Relaxed structures: BaCl2

The crystal structure of BaCl2 was changed from Pnma to octahedral (1T), P-62m or fluorite. The composition was held, and the atoms and the lattice relaxed within each structure's symmetry.

BaCl2 (Pnma), relaxed in PBE+D3(BJ) (GPAW):
{"group": "Pnma", "cell": {"a": 7.841, "b": 4.727, "c": 9.436}, "sites": [["Ba", "4c", 0.2479, 0.25, 0.8827], ["Cl", "4c", 0.0286, 0.25, 0.1703], ["Cl", "4c", 0.1433, 0.25, 0.5702]]}

BaCl2 (P-3m1), relaxed in PBE+D3(BJ) (GPAW) (doubtful):
{"group": "P-3m1", "cell": {"a": 4.77, "c": 5.314}, "sites": [["Ba", "1a", 0, 0, 0], ["Cl", "2d", "1/3", "2/3", 0.2592]]}

BaCl2 (P-62m), relaxed in PBE+D3(BJ) (GPAW):
{"group": "P-62m", "cell": {"a": 8.066, "c": 4.626}, "sites": [["Ba", "1b", 0, 0, 0.5], ["Ba", "2c", "1/3", "2/3", 0], ["Cl", "3f", 0, 0.2564, 0], ["Cl", "3g", 0, 0.589, 0.5]]}

BaCl2 (Fm-3m), relaxed in PBE+D3(BJ) (GPAW):
{"group": "Fm-3m", "cell": {"a": 7.304}, "sites": [["Ba", "4a", 0, 0, 0], ["Cl", "8c", 0.25, 0.25, 0.25]]}
